Relaxed structures from a DFT study of Co on Cd's site in CdSe (P63mc)

They can include metastable forms and reference structures, such as a clean host or a free molecule. Learned potentials proposed many of the starting structures, and made any amorphous part.

A periodic cell (Cd23CoSe24, charge -1, net moment 2 μB), relaxed in DD-RSH-CAM:
48
Lattice="8.6326 0 -7.0431 -4.3163 7.476 -7.0431 4.3163 7.476 7.0431" pbc="T T T"
Cd 4.319 4.992 -10.569
Cd 6.4 8.77 -10.61
Se 4.295 4.975 -7.915
Se 2.147 8.728 -7.937
Se 6.453 8.721 -7.941
Cd 6.494 6.208 -7.077
Cd 4.388 2.461 -7.039
Cd -2.166 6.246 -7.034
Cd 2.143 6.231 -7.048
Cd 4.305 9.975 -7.038
Cd 8.618 9.954 -7.042
Se 8.628 2.502 -4.582
Se 4.308 2.487 -4.375
Se -2.138 6.233 -4.374
Se 2.144 6.227 -4.392
Se 6.478 6.234 -4.406
Se -0.003 9.968 -4.408
Se 4.321 9.967 -4.384
Se 8.659 9.962 -4.386
Se 6.477 13.715 -4.411
Cd 6.543 1.29 -3.565
Cd 8.634 4.909 -3.557
Cd 2.153 1.249 -3.451
Cd 4.321 4.99 -3.522
Cd 2.147 8.72 -3.517
Cd 6.496 8.717 -3.517
Cd 4.327 12.475 -3.524
Cd 0 4.972 -3.428
Cd 10.82 8.74 -3.403
Se 4.294 4.984 -0.864
Se 8.645 4.992 -0.889
Se 2.145 8.688 -0.868
Se 6.498 8.721 -0.868
Se -0.008 12.448 -0.868
Se 4.301 12.442 -0.875
Se 2.063 1.256 -0.825
Se -0.031 4.856 -0.804
Se 10.943 8.829 -0.784
Co 0.081 2.5 -0.047
Cd 4.257 2.457 -0.034
Cd 2.08 6.178 0.019
Cd 6.469 6.215 -0.008
Cd 10.797 6.321 -0.042
Cd 4.313 9.941 0.001
Se 6.476 6.239 2.647
Se 4.323 9.972 2.643
Se 2.152 6.258 2.679
Cd 4.312 4.983 3.52
